Relaxed structures: Re3SnS4Te4

In Re3SnS4Te4, every Sn atom was replaced by Ti, V, Zr or Mo. Each began in the structure of Re3SnS4Te4, and the atoms and the lattice relaxed within its symmetry.

Re3SnS4Te4 (R3m), relaxed in PBEsol (GPAW):
{"group": "R3m", "cell": {"a": 6.991, "c": 20.648}, "sites": [["Re", "9b", 0.071, 0.5355, 0.6258], ["S", "3a", 0, 0, 0.8761], ["S", "9b", 0.1758, 0.3517, 0.6998], ["Sn", "3a", 0, 0, 0.1212], ["Te", "3a", 0, 0, 0.3587], ["Te", "9b", 0.1738, 0.3477, 0.2224]]}

Re3TiS4Te4 (R3m), relaxed in PBEsol (GPAW):
{"group": "R3m", "cell": {"a": 6.951, "c": 18.399}, "sites": [["Re", "9b", 0.2022, 0.4044, 0.7011], ["S", "3a", 0, 0, 0.1277], ["S", "9b", 0.1744, 0.3488, 0.9586], ["Te", "3a", 0, 0, 0.6294], ["Te", "9b", 0.1688, 0.3375, 0.4528], ["Ti", "3a", 0, 0, 0.9053]]}

Re3VS4Te4 (R3m), relaxed in PBEsol (GPAW):
{"group": "R3m", "cell": {"a": 6.988, "c": 17.686}, "sites": [["Re", "9b", 0.2028, 0.4057, 0.6999], ["S", "3a", 0, 0, 0.13], ["S", "9b", 0.1727, 0.3454, 0.9556], ["Te", "3a", 0, 0, 0.6278], ["Te", "9b", 0.1705, 0.3409, 0.4565], ["V", "3a", 0, 0, 0.9063]]}

Re3ZrS4Te4 (R3m), relaxed in PBEsol (GPAW):
{"group": "R3m", "cell": {"a": 6.95, "c": 19.255}, "sites": [["Re", "9b", 0.0702, 0.5351, 0.632], ["S", "3a", 0, 0, 0.8762], ["S", "9b", 0.0234, 0.5117, 0.3698], ["Te", "3a", 0, 0, 0.3688], ["Te", "9b", 0.0008, 0.5004, 0.8845], ["Zr", "3a", 0, 0, 0.0961]]}

Re3MoS4Te4 (R3m), relaxed in r2SCAN (VASP):
{"group": "R3m", "cell": {"a": 7.141, "c": 17.85}, "sites": [["Mo", "3a", 0, 0, 0.0954], ["Re", "9b", 0.0741, 0.5371, 0.6341], ["S", "3a", 0, 0, 0.8722], ["S", "9b", 0.0124, 0.5062, 0.3753], ["Te", "3a", 0, 0, 0.3711], ["Te", "9b", 0.0064, 0.5032, 0.8777]]}

Re3VS4Te4 (R3m), held on the lattice of Re3SnS4Te4, relaxed in r2SCAN (VASP):
{"group": "R3m", "cell": {"a": 7.079, "c": 20.702}, "sites": [["Re", "9b", 0.0726, 0.5363, 0.6342], ["S", "3a", 0, 0, 0.8851], ["S", "9b", 0.0043, 0.5021, 0.3692], ["Te", "3a", 0, 0, 0.3659], ["Te", "9b", 0.0086, 0.5043, 0.8873], ["V", "3a", 0, 0, 0.0771]]}

Re3VS4Te4 (R3m), held on the lattice of Re3SnS4Te4, relaxed in PBEsol (GPAW):
{"group": "R3m", "cell": {"a": 6.991, "c": 20.648}, "sites": [["Re", "9b", 0.2023, 0.4046, 0.6993], ["S", "3a", 0, 0, 0.1153], ["S", "9b", 0.1704, 0.3409, 0.9642], ["Te", "3a", 0, 0, 0.6344], ["Te", "9b", 0.1707, 0.3415, 0.446], ["V", "3a", 0, 0, 0.9219]]}
